Relaxed structures: Ru5Rh3Co4

The amount of Ni in Ru5Rh3Co4 was varied, by putting it in place of one Co atom (next to 6 Co, 3 Rh and 3 Ru) in cells of 48 and 12 atoms. In each cell the atoms and the lattice relaxed.

Ni substituting for Co (next to 6 Co, 3 Rh and 3 Ru) in Ru5Rh3Co4 (P3m1), 6.25% Ni, spin-polarized, relaxed in PBEsol:
{"group": "P3m1", "cell": {"a": 5.299, "c": 24.765}, "sites": [["Co", "1a", 0, 0, 0.1177], ["Co", "1a", 0, 0, 0.9652], ["Co", "1b", "1/3", "2/3", 0.0411], ["Co", "3d", 0.0002, 0.5001, 0.9654], ["Co", "3d", 0.3331, 0.1665, 0.041], ["Co", "3d", 0.5001, 0.0002, 0.1177], ["Co", "3d", 0.501, 0.002, 0.629], ["Ni", "1a", 0, 0, 0.6287], ["Rh", "1a", 0, 0, 0.2855], ["Rh", "1b", "1/3", "2/3", 0.546], ["Rh", "1b", "1/3", "2/3", 0.882], ["Rh", "3d", 0.0001, 0.5001, 0.2853], ["Rh", "3d", 0.3334, 0.1667, 0.5453], ["Rh", "3d", 0.3334, 0.1667, 0.8822], ["Ru", "1a", 0, 0, 0.458], ["Ru", "1a", 0, 0, 0.7945], ["Ru", "1b", "1/3", "2/3", 0.1977], ["Ru", "1b", "1/3", "2/3", 0.3738], ["Ru", "1b", "1/3", "2/3", 0.7098], ["Ru", "3d", 0.0001, 0.5001, 0.7944], ["Ru", "3d", 0.0005, 0.5002, 0.4581], ["Ru", "3d", 0.3329, 0.1665, 0.7103], ["Ru", "3d", 0.3334, 0.1667, 0.3736], ["Ru", "3d", 0.3334, 0.1667, 0.1978]]}

Ni substituting for Co (next to 6 Co, 3 Rh and 3 Ru) in Ru5Rh3Co4 (P3m1), 25% Ni, spin-polarized, relaxed in PBEsol:
12
Lattice="2.6508 0 0 -1.3254 2.2957 0 0 0 24.7526" pbc="T T T"
Co 1.325 0.765 1.017
Co 0 0 2.915
Ru 1.325 0.765 4.898
Rh 0 0 7.067
Ru 1.325 0.765 9.253
Ru 0 0 11.345
Rh 1.325 0.765 13.489
Ni 0 0 15.564
Ru 1.325 0.765 17.583
Ru 0 0 19.658
Rh 1.325 0.765 21.833
Co 0 0 23.894
